Relaxed structures: VRu3

Films of VRu3 with (111) faces were cut to different thicknesses. Each has the bulk's composition, and bare surfaces. The in-plane lattice was held at the bulk's, and all atoms relaxed.

The (111) surface of VRu3 (Pm-3m), 6.5 Å film, relaxed in r2SCAN:
12
Lattice="5.3387 0 0 -2.6694 4.6234 0 0 0 17.3396" pbc="T T F"
Ru 0 1.542 6.549
Ru -1.334 3.852 6.549
Ru 1.334 3.852 6.549
V 2.669 1.541 6.657
Ru 1.335 0.771 8.67
Ru 4.004 0.771 8.67
V 0 3.082 8.67
Ru 2.669 3.082 8.67
V 0 0 10.683
Ru -1.334 2.312 10.79
Ru 1.334 2.312 10.79
Ru 0 4.623 10.79

The (111) surface of VRu3 (Pm-3m), 6.5 Å film, relaxed in PBEsol:
12
Lattice="5.314 0 0 -2.657 4.602 0 0 0 17.3396" pbc="T T F"
Ru 0 1.536 6.559
Ru -1.327 3.834 6.559
Ru 1.327 3.834 6.559
V 2.657 1.534 6.658
Ru 1.328 0.767 8.67
Ru 3.985 0.767 8.67
V 0 3.068 8.67
Ru 2.657 3.068 8.67
V 0 0 10.682
Ru -1.327 2.302 10.781
Ru 1.327 2.302 10.781
Ru 0 4.6 10.781

The (111) surface of VRu3 (Pm-3m), 8.7 Å film, relaxed in r2SCAN:
16
Lattice="5.3387 0 0 -2.6694 4.6234 0 0 0 19.5094" pbc="T T F"
Ru 0 1.549 6.535
Ru -1.328 3.849 6.535
Ru 1.328 3.849 6.535
V 2.669 1.541 6.689
V 0 3.082 8.55
Ru 1.342 0.775 8.62
Ru 3.997 0.775 8.62
Ru 2.669 3.074 8.62
Ru 2.669 0.008 10.89
Ru 1.342 2.308 10.89
Ru 3.997 2.308 10.89
V 0 0 10.959
V 2.669 1.541 12.82
Ru 0 1.533 12.975
Ru -1.342 3.857 12.975
Ru 1.342 3.857 12.975

The (111) surface of VRu3 (Pm-3m), 8.7 Å film, relaxed in PBEsol:
16
Lattice="5.314 0 0 -2.657 4.602 0 0 0 19.5094" pbc="T T F"
Ru 0 1.546 6.554
Ru -1.318 3.829 6.554
Ru 1.318 3.829 6.554
V 2.657 1.534 6.686
Ru 1.337 0.772 8.629
Ru 3.977 0.772 8.629
V 0 3.068 8.572
Ru 2.657 3.058 8.629
V 0 0 10.937
Ru 2.657 0.01 10.881
Ru 1.337 2.296 10.881
Ru 3.977 2.296 10.881
V 2.657 1.534 12.823
Ru 0 1.522 12.955
Ru -1.339 3.841 12.955
Ru 1.339 3.841 12.955

The (111) surface of VRu3 (Pm-3m), 10.8 Å film, relaxed in r2SCAN:
20
Lattice="5.3387 0 0 -2.6694 4.6234 0 0 0 21.6791" pbc="T T F"
Ru 0 1.547 6.539
Ru -1.33 3.85 6.539
Ru 1.33 3.85 6.539
V 2.669 1.541 6.661
Ru 1.331 0.768 8.619
Ru 4.008 0.768 8.619
V 0 3.082 8.643
Ru 2.669 3.087 8.619
V 0 0 10.84
Ru 2.669 0 10.84
Ru -1.335 2.312 10.84
Ru 1.335 2.312 10.84
V 2.669 1.541 13.036
Ru 0 1.537 13.06
Ru -1.338 3.855 13.06
Ru 1.338 3.855 13.06
V 0 3.082 15.018
Ru 1.34 0.773 15.14
Ru 3.999 0.773 15.14
Ru 2.669 3.077 15.14

The (111) surface of VRu3 (Pm-3m), 10.8 Å film, relaxed in PBEsol:
20
Lattice="5.314 0 0 -2.657 4.602 0 0 0 21.6791" pbc="T T F"
Ru 0 1.542 6.562
Ru -1.321 3.831 6.562
Ru 1.321 3.831 6.562
V 2.657 1.534 6.665
Ru 1.326 0.766 8.633
Ru 3.988 0.766 8.633
Ru 2.657 3.071 8.633
V 0 3.068 8.655
V 0 0 10.84
Ru 2.657 0 10.84
Ru -1.328 2.301 10.84
Ru 1.328 2.301 10.84
Ru 0 1.532 13.046
V 2.657 1.534 13.024
Ru -1.331 3.836 13.046
Ru 1.331 3.836 13.046
V 0 3.068 15.014
Ru 1.336 0.771 15.117
Ru 3.978 0.771 15.117
Ru 2.657 3.06 15.117

The (111) surface of VRu3 (Pm-3m), 13.0 Å film, relaxed in r2SCAN:
24
Lattice="5.3387 0 0 -2.6694 4.6234 0 0 0 23.8489" pbc="T T F"
Ru 0 1.55 6.523
Ru -1.327 3.848 6.523
Ru 1.327 3.848 6.523
V 2.669 1.541 6.666
Ru 1.338 0.773 8.613
Ru 4 0.773 8.613
V 0 3.082 8.553
Ru 2.669 3.078 8.613
Ru -1.333 2.312 10.828
Ru 1.333 2.312 10.828
Ru 0 4.622 10.828
V 0 0 10.958
V 2.669 1.541 12.891
Ru 0 1.543 13.021
Ru -1.333 3.852 13.021
Ru 1.333 3.852 13.021
Ru 1.331 0.768 15.236
Ru 4.008 0.768 15.236
Ru 2.669 3.087 15.236
V 0 3.082 15.296
V 0 0 17.183
Ru -1.327 2.316 17.326
Ru 1.327 2.316 17.326
Ru 0 4.615 17.326

The (111) surface of VRu3 (Pm-3m), 13.0 Å film, relaxed in PBEsol:
24
Lattice="5.314 0 0 -2.657 4.602 0 0 0 23.8489" pbc="T T F"
Ru 0 1.545 6.553
Ru -1.319 3.83 6.553
Ru 1.319 3.83 6.553
V 2.657 1.534 6.674
Ru 1.333 0.77 8.633
Ru 3.981 0.77 8.633
V 0 3.068 8.59
Ru 2.657 3.063 8.633
Ru 2.657 0.001 10.834
Ru 1.329 2.301 10.834
Ru 3.985 2.301 10.834
V 0 0 10.941
V 2.657 1.534 12.908
Ru 0 1.533 13.015
Ru -1.329 3.835 13.015
Ru 1.329 3.835 13.015
Ru 1.324 0.764 15.216
Ru 3.99 0.764 15.216
Ru 2.657 3.073 15.216
V 0 3.068 15.259
V 0 0 17.175
Ru -1.319 2.307 17.296
Ru 1.319 2.307 17.296
Ru 0 4.591 17.296
